Computed properties of Y4GaAu3 (Cm)

This crystal was built from YGa (Cmcm) by replacing 75% of the Ga by Au in an ordered pattern.

How was it computed?
Structure relaxed by PBEsol in a DFT program. Relaxed separately: the hybrid HSE06 and the machine-learned potential PET-OMAD-S.

Computing times, on virtual CPUs of a shared AMD EPYC server
Method | k-points | One run
PBEsol | 10×10×10 | 2.5 min on 2 CPUs
r2SCAN | 10×10×10 | 2.6 min on 2 CPUs
HSE06 | 8×8×8 | 1.9 min on 16 CPUs
PET-OMAD-S | n/a | under 1 s on 1 CPU
One run is the wall time to compute the 8-atom cell from scratch, at fixed geometry with those k-points, plus any analysis of its bands, orbitals and charges, which differs between methods.

The cell's proportions changed by 31% as it relaxed. HSE06 tends to make a metal's bands too wide and its moments too large, so a GGA is often nearer to measurement. The density of states is a broadened average over interpolated bands, and can be 20% or more from the value at the Fermi level itself. The k-mesh alone changes the proportions of a cell here by 0.9%, so axial ratios and single lattice constants are uncertain by about that much.

What does the calculation predict?
Property | Method and value
Formation energy (eV/atom) | PBEsol gives −0.827, HSE06 gives −0.865, PET-OMAD-S gives −0.828
Volume per atom (Å³) | PBEsol gives 23.00, HSE06 gives 23.89, PET-OMAD-S gives 23.00
Bulk modulus (GPa) | PET-OMAD-S gives 78
Density of states within 0.4 eV of E_F (states/eV per atom) | PBEsol gives 0.74, HSE06 gives 0.49

It has no band gap in PBEsol, and the states at the Fermi level are mainly Y d. It has none in HSE06 either.

What is known of its stability?
At 0 K, r2SCAN in a DFT program finds no imaginary vibration at the zone centre.

Where are the atoms?
data_Y4GaAu3
_symmetry_space_group_name_H-M 'Cm'
_symmetry_Int_Tables_number 8
_cell_length_a 7.442
_cell_length_b 9.08
_cell_length_c 5.883
_cell_angle_alpha 90
_cell_angle_beta 112.22
_cell_angle_gamma 90
loop_
_atom_site_label
_atom_site_fract_x
_atom_site_fract_y
_atom_site_fract_z
Au1 0.3299 0.2592 0.8348
Ga1 0.942 0 0.1644
Au2 0.402 0 0.1731
Y1 0.2018 0.262 0.2806
Y2 0.0525 0 0.7146
Y3 0.5399 0 0.717